Relaxed structures: GdAl

The outermost plane of Al on both faces of a (110) film of GdAl was replaced by Mg, Ga or In. The film has 6 atoms in its cell. They relaxed, at the in-plane lattice that an earlier step gave it.

A (110) film of GdAl, about 8 Å thick, spin-polarized, relaxed in PBEsol (VASP):
6
Lattice="3.5827 0 0 0 5.0667 0 0 0 18.0671" pbc="T T F"
Gd 0 2.533 6.437
Al 1.791 0 6.506
Gd 0 0 9.034
Al 1.791 2.533 9.034
Al 1.791 0 11.561
Gd 0 2.533 11.63

A (110) film of GdAl, about 8 Å thick, spin-polarized, relaxed in r2SCAN (VASP):
6
Lattice="3.5827 0 0 0 5.0667 0 0 0 18.0671" pbc="T T F"
Al 1.791 0 6.442
Gd 0 2.533 6.385
Gd 0 0 9.034
Al 1.791 2.533 9.034
Al 1.791 0 11.625
Gd 0 2.533 11.682

A (110) film of GdAl, about 8 Å thick, with Mg for the outermost Al, spin-polarized, relaxed in PBEsol (VASP):
6
Lattice="3.5827 0 0 0 5.0667 0 0 0 18.197" pbc="T T F"
Mg 1.791 0 6.213
Gd 0 2.533 6.686
Gd 0 0 9.098
Al 1.791 2.533 9.098
Gd 0 2.533 11.511
Mg 1.791 0 11.984

A (110) film of GdAl, about 8 Å thick, with Mg for the outermost Al, spin-polarized, relaxed in r2SCAN (VASP):
6
Lattice="3.5827 0 0 0 5.0667 0 0 0 18.197" pbc="T T F"
Mg 1.791 0 5.938
Gd 0 2.533 6.657
Gd 0 0 9.098
Al 1.791 2.533 9.098
Gd 0 2.533 11.54
Mg 1.791 0 12.259

A (110) film of GdAl, about 8 Å thick, with Ga for the outermost Al, spin-polarized, relaxed in PBEsol (VASP):
6
Lattice="3.5827 0 0 0 5.0667 0 0 0 18.197" pbc="T T F"
Gd 0 2.533 6.508
Ga 1.791 0 6.611
Gd 0 0 9.098
Al 1.791 2.533 9.098
Ga 1.791 0 11.586
Gd 0 2.533 11.689

A (110) film of GdAl, about 8 Å thick, with Ga for the outermost Al, spin-polarized, relaxed in r2SCAN (VASP):
6
Lattice="3.5827 0 0 0 5.0667 0 0 0 18.197" pbc="T T F"
Ga 1.791 0 6.529
Gd 0 2.533 6.453
Gd 0 0 9.098
Al 1.791 2.533 9.098
Ga 1.791 0 11.668
Gd 0 2.533 11.744

A (110) film of GdAl, about 8 Å thick, with In for the outermost Al, spin-polarized, relaxed in PBEsol (VASP):
6
Lattice="3.5827 0 0 0 5.0667 0 0 0 18.197" pbc="T T F"
In 1.791 0 6.341
Gd 0 2.533 6.514
Gd 0 0 9.098
Al 1.791 2.533 9.098
Gd 0 2.533 11.683
In 1.791 0 11.856

A (110) film of GdAl, about 8 Å thick, with In for the outermost Al, spin-polarized, relaxed in r2SCAN (VASP):
6
Lattice="3.5827 0 0 0 5.0667 0 0 0 18.197" pbc="T T F"
In 1.791 0 6.264
Gd 0 2.533 6.459
Gd 0 0 9.098
Al 1.791 2.533 9.098
Gd 0 2.533 11.738
In 1.791 0 11.933
